Tetragonal Ag3ClF2 from first principles

This crystal was modelled from AgF (Fm-3m) by replacing 33.3% of the F by Cl in an ordered pattern. Its cell repeats the parent's along one axis only, so it is a superlattice, whose gap and energy can be far from those of a well-mixed alloy.

We optimised the atoms and lattice with plane-wave PBEsol in VASP, keeping the symmetry. We then ran SCAN (VASP) on the result. For comparison we relaxed it with the machine-learned potential PET-MAD-S 1.6.

Computing times, on virtual CPUs of a shared server
Method | k-points | One run
PBEsol (VASP) | 11×11×11 | 3.5 min on 1 CPU
SCAN (VASP) | 11×11×11 | 6.6 min on 2 CPUs
PET-MAD-S 1.6 | n/a | under 1 s on 1 CPU
One run is the wall time to compute the 6-atom cell from scratch, at fixed geometry with those k-points, plus any analysis of its bands, orbitals and charges, which differs between methods.

The crystal is tetragonal (I4/mmm). Its primitive cell in POSCAR format:
Ag3ClF2
1.0
0 -2.6267 -2.6267
0 -2.6267 2.6267
-7.1728 0 2.6267
Cl F Ag
1 2 3
Direct
0.8333 0.1667 0.6667
0.1661 0.8339 0.3323
0.5005 0.4995 0.0011
0.0101 0.9899 0.0201
0.3333 0.6667 0.6667
0.6566 0.3434 0.3132

Property | Method and value
Band gap (eV) | PBEsol gives 0.00, SCAN gives 0.30
Formation energy (eV/atom) | PBEsol gives −0.712, PET-MAD-S 1.6 gives −0.974
Volume per atom (Å³) | PBEsol gives 16.50, PET-MAD-S 1.6 gives 17.28
Harmonic-mean electron mass (m_e) | SCAN gives 0.406
Harmonic-mean hole mass (m_e) | SCAN gives 0.64

It has no band gap in PBEsol.

At 0 K, PBEsol finds it unstable against strain, though local-orbital PBE in the program SIESTA finds no imaginary vibration at the zone centre.